Relaxed structures: Sr3Ti2O7

In Sr3Ti2O7, one Sr atom in 12 (9-fold site) was replaced by Re or Ir. All runs used one cell of 48 atoms, in which the atoms and the lattice relaxed.

Sr3Ti2O7 (I4/mmm), relaxed in HISS:
{"group": "I4/mmm", "cell": {"a": 3.876, "c": 20.221}, "sites": [["O", "2b", 0, 0, 0.5], ["O", "4e", 0, 0, 0.3071], ["O", "8g", 0, 0.5, 0.0961], ["Sr", "2a", 0, 0, 0], ["Sr", "4e", 0, 0, 0.1845], ["Ti", "4e", 0, 0, 0.4026]]}

Re substituting for Sr (9-fold site) in Sr3Ti2O7 (I4/mmm), 1 in 12, spin-polarized, relaxed in HSE06 (doubtful: the result may have an error that comes from the set-up or the analysis):
48
Lattice="-7.805 -0.0122 0.0385 0.0122 7.805 -0.0385 2.004 2.004 -10.1402" pbc="T T T"
Sr 2 9.792 -10.152
O -3.657 4.136 -10.083
Sr -1.88 5.913 -10.028
O -3.788 2.043 -8.351
O -5.749 4.005 -8.351
O 0.06 2.064 -8.248
Ti -3.878 3.914 -8.232
O 0.153 5.95 -8.243
O -5.729 7.853 -8.248
O -1.843 7.945 -8.243
Ti 0.064 3.975 -8.07
Ti -3.818 7.857 -8.07
Ti 0.022 7.815 -8.041
O -1.891 4.1 -7.807
O -3.693 5.902 -7.807
Sr -5.801 1.992 -6.391
Sr -1.921 2.015 -6.342
O 0.409 3.885 -6.274
Sr -5.777 5.872 -6.342
O 0.205 7.998 -6.258
O -3.908 8.202 -6.274
O -3.971 3.822 -6.231
Re -2.491 5.302 -6.074
O -1.906 5.887 -4.46
O -5.928 1.865 -3.872
O -1.861 1.91 -3.893
O -5.882 5.932 -3.893
Sr -0.029 3.911 -3.819
Sr -3.882 7.764 -3.819
Sr -0.002 7.791 -3.801
Sr -3.94 3.853 -3.711
O -1.951 3.929 -2.058
O -3.864 5.842 -2.058
Ti -5.861 1.931 -2.001
O -3.908 1.92 -2.044
Ti -1.966 1.938 -1.965
O -5.873 3.885 -2.044
Ti -5.854 5.827 -1.965
O -0.035 5.846 -2.049
O -1.947 7.758 -2.049
O 0.005 1.94 -1.83
Ti -1.951 5.842 -1.814
O -5.853 7.797 -1.83
O -1.936 5.856 -0.056
O -2.108 1.976 -0.029
Sr 0.005 3.904 -0.028
O -5.817 5.684 -0.029
Sr -3.889 7.798 -0.028

Re substituting for Sr (9-fold site) in Sr3Ti2O7 (I4/mmm), 1 in 12, spin-polarized, relaxed in PBEsol (doubtful: the result may have an error that comes from the set-up or the analysis):
48
Lattice="-7.7873 -0.0103 0.0379 0.0103 7.7873 -0.0379 1.9985 1.9985 -10.1004" pbc="T T T"
Sr 1.983 9.76 -10.119
O -3.626 4.151 -10.046
Sr -1.86 5.917 -10.008
O -3.774 2.041 -8.314
O -5.736 4.003 -8.314
O 0.058 2.047 -8.212
Ti -3.864 3.913 -8.216
O 0.147 5.932 -8.23
O -5.73 7.835 -8.212
O -1.845 7.924 -8.23
Ti 0.066 3.972 -8.053
Ti -3.805 7.843 -8.053
Ti 0.03 7.807 -8.019
O -1.889 4.108 -7.733
O -3.669 5.888 -7.733
Sr -5.787 1.99 -6.368
Sr -1.901 1.995 -6.327
Sr -5.782 5.876 -6.327
O -3.942 3.835 -6.157
O 0.399 3.884 -6.227
O 0.198 7.975 -6.212
O -3.893 8.176 -6.227
Re -2.507 5.27 -6.061
O -1.945 5.832 -4.43
O -5.923 1.854 -3.882
O -1.839 1.92 -3.901
O -5.857 5.938 -3.901
Sr -0.024 3.886 -3.8
Sr -3.891 7.753 -3.8
Sr 0.011 7.788 -3.775
Sr -3.937 3.84 -3.664
O -0.037 5.831 -2.065
O -1.946 7.74 -2.065
Ti -5.848 1.929 -1.991
O -3.901 1.911 -2.044
Ti -1.958 1.93 -1.968
O -5.866 3.876 -2.044
O -1.95 3.913 -2.041
Ti -5.847 5.819 -1.968
O -3.864 5.827 -2.041
O 0.003 1.932 -1.803
Ti -1.946 5.831 -1.828
O -5.845 7.779 -1.803
O -1.921 5.856 -0.052
O -2.123 1.953 -0.013
Sr -0.005 3.904 -0.049
O -5.824 5.654 -0.013
Sr -3.873 7.772 -0.049

Re substituting for Sr (9-fold site) in Sr3Ti2O7 (I4/mmm), 1 in 12, spin-polarized, relaxed in r2SCAN (doubtful: the result may have an error that comes from the set-up or the analysis):
48
Lattice="-7.8223 -0.01 0.0384 0.01 7.8223 -0.0384 2.0078 2.0078 -10.1616" pbc="T T T"
Sr 1.999 9.812 -10.174
O -3.662 4.15 -10.106
Sr -1.88 5.932 -10.053
O -3.797 2.046 -8.367
O -5.766 4.015 -8.367
O 0.058 2.062 -8.27
O 0.149 5.96 -8.267
O -5.751 7.87 -8.27
O -1.852 7.961 -8.267
Ti -3.887 3.926 -8.247
Ti 0.062 3.984 -8.093
Ti 0.023 7.835 -8.063
Ti -3.828 7.874 -8.093
O -1.894 4.112 -7.809
O -3.701 5.918 -7.809
Sr -5.812 2 -6.408
Sr -1.918 2.012 -6.36
Sr -5.8 5.894 -6.36
O 0.402 3.891 -6.276
O 0.202 8.015 -6.262
O -3.922 8.214 -6.276
O -3.976 3.837 -6.235
Re -2.494 5.319 -6.08
O -1.906 5.907 -4.459
O -5.94 1.872 -3.892
O -1.869 1.913 -3.911
O -5.9 5.944 -3.911
Sr -0.025 3.918 -3.828
Sr -3.894 7.788 -3.828
Sr -0.001 7.812 -3.808
Sr -3.953 3.86 -3.721
O -1.959 3.935 -2.064
O -3.878 5.854 -2.064
O -0.036 5.857 -2.053
O -1.955 7.776 -2.053
Ti -5.87 1.943 -2
O -3.919 1.922 -2.046
Ti -1.966 1.944 -1.971
O -5.89 3.893 -2.046
Ti -5.868 5.846 -1.971
O 0.001 1.942 -1.831
Ti -1.956 5.857 -1.827
O -5.87 7.813 -1.831
O -1.944 5.869 -0.056
O -2.119 1.978 -0.024
Sr 0.003 3.916 -0.032
O -5.834 5.693 -0.024
Sr -3.896 7.816 -0.032

Re substituting for Sr (9-fold site) in Sr3Ti2O7 (I4/mmm), 1 in 12, spin-polarized, relaxed in r2SCAN+rVV10 (doubtful: the result may have an error that comes from the set-up or the analysis):
48
Lattice="-7.7989 -0.0085 0.0381 0.0085 7.7989 -0.0381 2.0011 2.0011 -10.1238" pbc="T T T"
O -3.652 4.138 -10.073
Sr 1.99 9.78 -10.136
Sr -1.874 5.917 -10.021
O -3.786 2.039 -8.335
O -5.752 4.004 -8.335
O 0.055 2.05 -8.24
Ti -3.873 3.917 -8.214
O 0.145 5.94 -8.238
O -5.741 7.846 -8.24
O -1.851 7.935 -8.238
Ti 0.062 3.977 -8.066
Ti -3.814 7.852 -8.066
Ti 0.026 7.816 -8.036
O -1.89 4.1 -7.782
O -3.69 5.9 -7.782
Sr -5.794 1.996 -6.384
Sr -1.908 2.005 -6.337
Sr -5.786 5.882 -6.337
O -3.963 3.827 -6.206
O 0.396 3.877 -6.246
O 0.199 7.99 -6.233
O -3.914 8.187 -6.246
Re -2.481 5.31 -6.057
O -1.898 5.892 -4.43
O -5.92 1.871 -3.882
O -1.864 1.906 -3.902
O -5.885 5.927 -3.902
Sr -0.023 3.903 -3.816
Sr -3.887 7.767 -3.816
Sr -0.002 7.789 -3.795
Sr -3.945 3.846 -3.712
O -1.954 3.921 -2.057
O -3.869 5.837 -2.057
Ti -5.856 1.934 -1.987
O -3.906 1.918 -2.035
Ti -1.964 1.938 -1.965
O -5.872 3.885 -2.035
Ti -5.852 5.826 -1.965
O -0.035 5.84 -2.045
O -1.95 7.755 -2.045
O 0.002 1.937 -1.823
Ti -1.952 5.839 -1.829
O -5.853 7.792 -1.823
O -1.94 5.85 -0.056
O -2.113 1.971 -0.019
Sr 0.001 3.907 -0.031
O -5.82 5.678 -0.019
Sr -3.884 7.791 -0.031

Re substituting for Sr (9-fold site) in Sr3Ti2O7 (I4/mmm), 1 in 12, spin-polarized, relaxed in HISS (doubtful: the result may have an error that comes from the set-up or the analysis):
48
Lattice="-7.7745 -0.0113 0.037 0.0113 7.7745 -0.037 1.9944 1.9944 -10.0893" pbc="T T T"
Sr 1.987 9.75 -10.099
O -3.653 4.11 -10.035
Sr -1.874 5.889 -9.983
O -3.779 2.033 -8.304
O -5.73 3.984 -8.304
O 0.055 2.047 -8.207
Ti -3.864 3.899 -8.186
O 0.147 5.921 -8.202
O -5.716 7.818 -8.207
O -1.842 7.91 -8.202
Ti 0.061 3.965 -8.035
Ti -3.798 7.824 -8.035
Ti 0.029 7.792 -8.012
O -1.886 4.077 -7.785
O -3.686 5.877 -7.785
Sr -5.776 1.987 -6.358
Sr -1.907 1.998 -6.315
Sr -5.765 5.856 -6.315
O -3.954 3.809 -6.2
O 0.397 3.865 -6.245
O 0.197 7.96 -6.232
O -3.898 8.16 -6.245
Re -2.471 5.292 -6.043
O -1.904 5.859 -4.407
O -1.859 1.906 -3.872
O -5.857 5.904 -3.872
O -5.898 1.866 -3.848
Sr -0.023 3.893 -3.799
Sr -3.871 7.74 -3.799
Sr -0.005 7.759 -3.786
Sr -3.929 3.835 -3.696
Ti -5.842 1.921 -1.98
O -3.889 1.916 -2.025
Ti -1.96 1.93 -1.953
O -5.848 3.875 -2.025
O -1.942 3.913 -2.042
Ti -5.834 5.803 -1.953
O -3.851 5.821 -2.042
O -0.031 5.825 -2.032
O -1.938 7.732 -2.032
O 0.006 1.935 -1.826
Ti -1.945 5.818 -1.818
O -5.829 7.769 -1.826
O -1.932 5.831 -0.063
O -2.091 1.967 -0.025
Sr 0.004 3.892 -0.025
O -5.796 5.672 -0.025
Sr -3.871 7.767 -0.025

Ir substituting for Sr (9-fold site) in Sr3Ti2O7 (I4/mmm), 1 in 12, spin-polarized, relaxed in HSE06 (doubtful: the result may have an error that comes from the set-up or the analysis):
48
Lattice="-7.7996 -0.0108 0.0361 0.0108 7.7996 -0.0361 1.999 1.999 -10.1487" pbc="T T T"
Sr 1.986 9.775 -10.158
O -3.683 4.105 -10.108
Sr -1.881 5.908 -10.033
O -3.804 2.049 -8.314
O 0.067 2.046 -8.254
Ti -3.874 3.915 -8.287
O -5.739 3.984 -8.314
O 0.15 5.936 -8.251
O -5.743 7.856 -8.254
O -1.852 7.939 -8.251
Ti 0.029 3.969 -8.078
Ti -3.82 7.818 -8.078
Ti 0.025 7.814 -8.056
O -1.887 4.037 -7.934
O -3.752 5.902 -7.934
Sr -5.795 1.994 -6.414
Sr -1.922 1.994 -6.37
Sr -5.794 5.867 -6.37
O 0.363 3.878 -6.273
O 0.198 7.987 -6.264
O -3.911 8.152 -6.273
O -3.917 3.872 -6.191
Ir -2.516 5.273 -5.966
O -1.927 5.862 -4.302
O -5.9 1.888 -3.892
O -1.867 1.936 -3.912
O -5.853 5.922 -3.912
Sr -0.032 3.916 -3.813
Sr -3.872 7.757 -3.813
Sr -0.001 7.788 -3.805
Sr -3.93 3.859 -3.688
O -0.024 5.85 -2.051
O -1.939 7.765 -2.051
Ti -5.861 1.928 -2.027
O -3.898 1.925 -2.031
Ti -1.962 1.935 -1.964
O -5.864 3.891 -2.031
O -1.944 3.923 -2.037
Ti -5.854 5.827 -1.964
O -3.865 5.845 -2.037
O 0.014 1.944 -1.865
O -5.845 7.803 -1.865
Ti -1.953 5.835 -1.837
O -1.934 5.855 -0.066
O -2.058 1.972 -0.035
Sr 0 3.902 -0.017
O -5.817 5.73 -0.035
Sr -3.886 7.789 -0.017

Ir substituting for Sr (9-fold site) in Sr3Ti2O7 (I4/mmm), 1 in 12, spin-polarized, relaxed in PBEsol (doubtful: the result may have an error that comes from the set-up or the analysis):
48
Lattice="-7.7852 -0.014 0.0365 0.014 7.7852 -0.0365 1.9969 1.9969 -10.0919" pbc="T T T"
O -3.637 4.134 -10.058
Sr 1.979 9.75 -10.102
Sr -1.861 5.91 -9.972
O -3.789 2.04 -8.294
O -5.731 3.982 -8.294
O 0.067 2.042 -8.212
Ti -3.862 3.909 -8.235
O 0.157 5.926 -8.217
O -5.73 7.838 -8.212
O -1.845 7.928 -8.217
Ti 0.033 3.97 -8.035
Ti -3.801 7.804 -8.035
Ti 0.035 7.806 -8.013
O -1.886 4.048 -7.828
O -3.723 5.885 -7.828
Sr -5.785 1.986 -6.379
Sr -1.913 1.989 -6.336
Sr -5.782 5.858 -6.336
O -3.931 3.84 -6.158
O 0.393 3.879 -6.219
O 0.212 7.984 -6.211
O -3.892 8.164 -6.219
Ir -2.529 5.242 -5.905
O -1.898 5.873 -4.282
O -5.904 1.867 -3.887
O -1.836 1.925 -3.906
O -5.846 5.935 -3.906
Sr -0.036 3.899 -3.8
Sr -3.872 7.735 -3.8
Sr 0.01 7.781 -3.783
Sr -3.937 3.834 -3.675
Ti -5.854 1.917 -2.005
O -3.891 1.909 -2.041
Ti -1.965 1.928 -1.962
O -5.862 3.88 -2.041
O -1.944 3.911 -2.039
Ti -5.843 5.807 -1.962
O -3.86 5.827 -2.039
O -0.022 5.837 -2.046
O -1.934 7.749 -2.046
O 0.012 1.936 -1.823
Ti -1.946 5.825 -1.846
O -5.835 7.783 -1.823
O -1.925 5.847 -0.061
O -2.088 1.965 -0.021
Sr -0.002 3.9 -0.028
O -5.806 5.683 -0.021
Sr -3.871 7.769 -0.028

Ir substituting for Sr (9-fold site) in Sr3Ti2O7 (I4/mmm), 1 in 12, spin-polarized, relaxed in r2SCAN (doubtful: the result may have an error that comes from the set-up or the analysis):
48
Lattice="-7.8175 -0.0096 0.0368 0.0096 7.8175 -0.0368 2.0041 2.0041 -10.1707" pbc="T T T"
Sr 1.988 9.795 -10.181
O -3.688 4.12 -10.136
Sr -1.881 5.927 -10.054
O 0.066 2.047 -8.278
O -3.812 2.053 -8.334
Ti -3.882 3.926 -8.305
O -5.755 3.996 -8.334
O 0.15 5.949 -8.272
O -5.761 7.874 -8.278
O -1.859 7.958 -8.272
Ti 0.027 3.981 -8.098
Ti -3.827 7.835 -8.098
Ti 0.026 7.834 -8.075
O -1.891 4.047 -7.947
O -3.76 5.916 -7.947
Sr -5.806 2.002 -6.431
Sr -1.92 1.998 -6.386
Sr -5.809 5.888 -6.386
O 0.365 3.885 -6.278
O 0.201 8.009 -6.269
O -3.923 8.173 -6.278
O -3.927 3.881 -6.205
Ir -2.523 5.285 -5.95
O -1.911 5.896 -4.302
O -5.912 1.896 -3.911
O -1.875 1.931 -3.929
O -5.877 5.933 -3.929
Sr -0.028 3.924 -3.824
Sr -3.883 7.78 -3.824
Sr 0.002 7.809 -3.813
Sr -3.949 3.859 -3.699
O -1.951 3.93 -2.05
O -3.878 5.857 -2.05
O -0.025 5.863 -2.051
O -1.945 7.783 -2.051
Ti -5.872 1.936 -2.026
O -3.909 1.926 -2.033
Ti -1.965 1.941 -1.969
O -5.882 3.899 -2.033
Ti -5.867 5.843 -1.969
O 0.012 1.947 -1.866
O -5.861 7.82 -1.866
Ti -1.958 5.85 -1.847
O -1.944 5.864 -0.063
O -2.067 1.979 -0.031
Sr 0 3.915 -0.02
O -5.829 5.741 -0.031
Sr -3.893 7.808 -0.02

Ir substituting for Sr (9-fold site) in Sr3Ti2O7 (I4/mmm), 1 in 12, spin-polarized, relaxed in r2SCAN+rVV10 (doubtful: the result may have an error that comes from the set-up or the analysis):
48
Lattice="-7.793 -0.0082 0.0363 0.0082 7.793 -0.0363 1.997 1.997 -10.1346" pbc="T T T"
O -3.678 4.107 -10.103
Sr 1.98 9.764 -10.146
Sr -1.875 5.909 -10.025
O -3.801 2.044 -8.305
Ti -3.868 3.916 -8.272
O -5.741 3.983 -8.305
O 0.063 2.037 -8.248
O 0.146 5.927 -8.246
O -5.748 7.848 -8.248
O -1.858 7.931 -8.246
Ti 0.028 3.973 -8.072
Ti -3.812 7.813 -8.072
Ti 0.028 7.812 -8.05
O -1.889 4.037 -7.915
O -3.747 5.895 -7.915
Sr -5.787 1.998 -6.407
Sr -1.91 1.993 -6.363
Sr -5.792 5.875 -6.363
O -3.917 3.868 -6.18
O 0.362 3.872 -6.249
O 0.195 7.98 -6.24
O -3.913 8.146 -6.249
Ir -2.51 5.275 -5.935
O -1.905 5.879 -4.277
O -5.893 1.892 -3.903
O -1.871 1.927 -3.919
O -5.858 5.914 -3.919
Sr -0.027 3.911 -3.813
Sr -3.873 7.757 -3.813
Sr 0 7.785 -3.802
Sr -3.939 3.846 -3.691
Ti -5.855 1.93 -2.016
O -3.897 1.921 -2.023
Ti -1.96 1.936 -1.963
O -5.864 3.887 -2.023
O -1.947 3.916 -2.041
Ti -5.849 5.825 -1.963
O -3.869 5.838 -2.041
O -0.025 5.844 -2.043
O -1.941 7.76 -2.043
O 0.01 1.94 -1.858
O -5.845 7.795 -1.858
Ti -1.952 5.833 -1.848
O -1.939 5.846 -0.062
O -2.063 1.97 -0.025
Sr 0 3.905 -0.021
O -5.815 5.722 -0.025
Sr -3.88 7.785 -0.021

Ir substituting for Sr (9-fold site) in Sr3Ti2O7 (I4/mmm), 1 in 12, spin-polarized, relaxed in HISS (doubtful: the result may have an error that comes from the set-up or the analysis):
48
Lattice="-7.7664 -0.0087 0.0351 0.0087 7.7664 -0.0351 1.9889 1.9889 -10.1034" pbc="T T T"
O -3.684 4.074 -10.064
Sr 1.976 9.734 -10.113
Sr -1.874 5.884 -9.998
O -3.793 2.038 -8.269
O -5.72 3.965 -8.269
O 0.061 2.029 -8.215
Ti -3.856 3.901 -8.244
O 0.142 5.906 -8.216
O -5.729 7.819 -8.215
O -1.852 7.9 -8.216
Ti 0.032 3.959 -8.051
Ti -3.799 7.789 -8.051
Ti 0.032 7.789 -8.031
O -1.884 4.02 -7.91
O -3.738 5.874 -7.91
Sr -5.766 1.992 -6.379
Sr -1.906 1.984 -6.344
Sr -5.774 5.851 -6.344
O -3.894 3.864 -6.16
O 0.346 3.859 -6.248
O 0.188 7.945 -6.24
O -3.899 8.104 -6.248
Ir -2.491 5.267 -5.968
O -1.942 5.816 -4.255
O -5.872 1.886 -3.87
O -1.87 1.934 -3.892
O -5.823 5.888 -3.892
Sr -0.027 3.902 -3.797
Sr -3.856 7.73 -3.797
Sr -0.006 7.752 -3.792
Sr -3.909 3.849 -3.674
Ti -5.832 1.926 -2.011
O -3.884 1.919 -2.012
Ti -1.948 1.931 -1.954
O -5.839 3.874 -2.012
O -1.938 3.902 -2.013
Ti -5.827 5.809 -1.954
O -3.856 5.82 -2.013
O -0.024 5.824 -2.041
O -1.934 7.733 -2.041
O 0.01 1.934 -1.862
O -5.824 7.767 -1.862
Ti -1.945 5.812 -1.842
O -1.926 5.832 -0.071
O -2.044 1.956 -0.028
Sr 0.001 3.891 -0.017
O -5.801 5.714 -0.028
Sr -3.866 7.759 -0.017
